Relaxed structures: GaAl4As4Sb

Biaxial strain was applied to GaAl4As4Sb in the (0001) plane. Positive strain is tensile. Indices refer to the conventional cell of the ordered crystal (R3m). The atoms and the rest of the lattice relaxed, so that the only stress is the imposed one.

GaAl4As4Sb (R3m), -0.8% biaxial strain in the (0001) plane, relaxed in PBE (VASP):
{"group": "Cm", "cell": {"a": 7.099, "b": 4.09, "c": 17.096, "beta": 97.99}, "sites": [["Al", "2a", 0.0037, 0, 0.0114], ["Al", "2a", 0.0965, 0.5, 0.7898], ["Al", "2a", 0.1983, 0, 0.5952], ["Al", "2a", 0.4017, 0, 0.2052], ["As", "2a", 0.0527, 0, 0.1579], ["As", "2a", 0.2474, 0, 0.7421], ["As", "2a", 0.3494, 0.5, 0.5479], ["As", "2a", 0.4507, 0, 0.3518], ["Ga", "2a", 0.3001, 0.5, 0.4006], ["Sb", "2a", 0.1494, 0.5, 0.9481]]}

GaAl4As4Sb (R3m), -1.6% biaxial strain in the (0001) plane, relaxed in PBE (VASP):
{"group": "Cm", "cell": {"a": 7.041, "b": 4.057, "c": 17.159, "beta": 97.9}, "sites": [["Al", "2a", 0.0982, 0.5, 0.7943], ["Al", "2a", 0.3016, 0.5, 0.4046], ["Al", "2a", 0.4034, 0, 0.2099], ["Al", "2a", 0.4962, 0.5, 0.9882], ["As", "2a", 0.0494, 0.5, 0.6484], ["As", "2a", 0.1508, 0, 0.4525], ["As", "2a", 0.2527, 0.5, 0.2583], ["As", "2a", 0.4474, 0.5, 0.8424], ["Ga", "2a", 0.1997, 0, 0.599], ["Sb", "2a", 0.3507, 0, 0.0524]]}

GaAl4As4Sb (R3m), -2.4% biaxial strain in the (0001) plane, relaxed in PBE (VASP):
{"group": "Cm", "cell": {"a": 6.984, "b": 4.024, "c": 17.225, "beta": 97.8}, "sites": [["Al", "2a", 0.004, 0, 0.0123], ["Al", "2a", 0.0967, 0.5, 0.7904], ["Al", "2a", 0.1985, 0, 0.5957], ["Al", "2a", 0.402, 0, 0.2061], ["As", "2a", 0.0525, 0, 0.1573], ["As", "2a", 0.2472, 0, 0.7413], ["As", "2a", 0.3491, 0.5, 0.5471], ["As", "2a", 0.4505, 0, 0.3514], ["Ga", "2a", 0.3004, 0.5, 0.4013], ["Sb", "2a", 0.1491, 0.5, 0.9471]]}

GaAl4As4Sb (R3m), -2.4% biaxial strain in the (0001) plane, other dimensions held, relaxed in PBE (VASP):
{"group": "Cm", "cell": {"a": 6.984, "b": 4.024, "c": 17.025, "beta": 97.89}, "sites": [["Al", "2a", 0.0039, 0, 0.0121], ["Al", "2a", 0.0966, 0.5, 0.79], ["Al", "2a", 0.1984, 0, 0.5954], ["Al", "2a", 0.4019, 0, 0.2058], ["As", "2a", 0.0527, 0, 0.1578], ["As", "2a", 0.2473, 0, 0.7416], ["As", "2a", 0.3492, 0.5, 0.5474], ["As", "2a", 0.4507, 0, 0.3517], ["Ga", "2a", 0.3003, 0.5, 0.401], ["Sb", "2a", 0.1492, 0.5, 0.9472]]}
